Magnetic moments of PrCo6GaSi5 (P6mm)

The starting structure is that of TmMn6GaGe5 (P6mm), with Tm replaced by Pr, Mn replaced by Co, and Ge replaced by Si.

Method
VASP relaxed the atoms and the lattice in PBE, with PBE PAW potentials (Si, Co, Ga_d, Pr_3), a 520 eV cutoff, Gaussian smearing of 0.1 eV and 6×6×4 k-points along the computed cell's own vectors. The spins are collinear and spin–orbit coupling is left out, so no moment has an orbital part. An atom's moment is the part within a sphere round it, so the atoms' moments needn't add up to the cell's.

Computing times, on virtual CPUs of a shared server
Method | k-points | Work | Runs | Total CPU time
PBE (VASP) | 6×6×4 | 1 cell of 13 atoms, relaxed | 5 | 4 h
A total includes any relaxation, mostly from another method's geometry, and further runs for band edges, spin states, other properties or references, whose cells and meshes can differ.

The 4f electrons of Pr are frozen in the core, as in Pr³⁺, so no computed moment includes theirs. By Hund's rules the free ion has 3.2 μB, from spin and orbit together, and a crystal's field can lower that. The PBE formation energy is against the pure elements, each relaxed by the same method, and has no fitted corrections. In a test on known compounds, such values lay typically 0.05 eV per atom from measured enthalpies, and over 0.18 in one case of ten. It doesn't show whether the crystal is stable against other compounds.

Results
Property | Method and value
Net spin moment of the 13-atom cell, without the 4f electrons of Pr | PBE gives 0.00 μB
Formation energy | PBE gives −0.425 eV/atom
Volume | PBE gives 12.98 Å³ per atom

In PBE the state given has no atom with a moment of 0.1 μB or more, and no gap or one of under 0.1 eV. Its spins started with sizes of 2.5 μB on Co. The crystal was first relaxed from a start with parallel spins, and two other patterns of signs were then tried at that geometry. Both ended with much the same moments as the first. An order that wasn't tried may lie lower. The relaxation kept the symmetry of the atoms and their starting spins. Any distortions of under 0.02 Å were then averaged out.

Structure
The crystal is hexagonal (P6mm). Its 13-atom cell in POSCAR format:
PrCo6GaSi5
1.0
5.0328 0 0
-2.5164 4.3585 0
0 0 7.6942
Si Co Ga Pr
5 6 1 1
Direct
0.3333 0.6667 0.0016
0.6667 0.3333 0.0016
0.3333 0.6667 0.5045
0.6667 0.3333 0.5045
0 0 0.34
0 0.5 0.2553
0.5 0 0.2553
0.5 0.5 0.2553
0 0.5 0.7506
0.5 0 0.7506
0.5 0.5 0.7506
0 0 0.6388
0 0 0.9916

Spin moments in μB, without the 4f electrons of Pr, in the same order of atoms:
PBE: 0.00 0.00 0.00 0.00 0.00 0.00 0.00 0.00 0.00 0.00 0.00 0.00 0.00